CsLiGe2 (Imm2)

This crystal was built from NaLiC2 (Imm2; itself made from LiC by substitution) by replacing C by Ge, then replacing Na by Cs.

The geometry is from PBEsol (GPAW, 500 eV cutoff) under symmetry constraints. Single-point runs followed with r2SCAN+D3(BJ) (GPAW). Values from the machine-learned potential PET-MAD-S 1.6 follow a separate relaxation.

Computing times, on virtual CPUs of a shared server
Method | k-points | One run
PBEsol (GPAW) | 11×11×11 | 3.8 min on 2 CPUs
r2SCAN+D3(BJ) (GPAW) | 11×11×11 | 3.2 min on 4 CPUs
PET-MAD-S 1.6 | n/a | under 1 s on 1 CPU
One run is the wall time to compute the 4-atom cell from scratch, at fixed geometry with those k-points, plus any analysis of its bands, orbitals and charges, which differs between methods.

The cell's proportions changed by 28% as it relaxed. A machine-learned potential finds that this structure, once disturbed, distorts and gains at least 236 meV per atom.

The crystal is orthorhombic (Imm2). Its primitive cell in extended XYZ format, in Å:
4
Lattice="-2.4238 4.7707 3.5759 2.4238 -4.7707 3.5759 2.4238 4.7707 -3.5759" pbc="T T T"
Li 2.424 0 1.119
Ge 0 8.409 0.677
Ge 0 1.133 0.677
Cs 0 4.771 1.102

At 0 K, local-orbital PBEsol in the program CP2K finds it unstable, with imaginary vibration at the zone centre (down to 30i cm⁻¹). In PBEsol it is unstable against its elements.

Property | PBEsol | PET-MAD-S 1.6 | r2SCAN+D3(BJ)
Band gap (eV) | 0.15 | n/a | 0.35
Formation energy (eV/atom) | 0.159 | 0.088 | n/a
Volume per atom (Å³) | 41.35 | 45.95 | n/a
Highest TO phonon at Γ (cm⁻¹) | n/a | 375 | n/a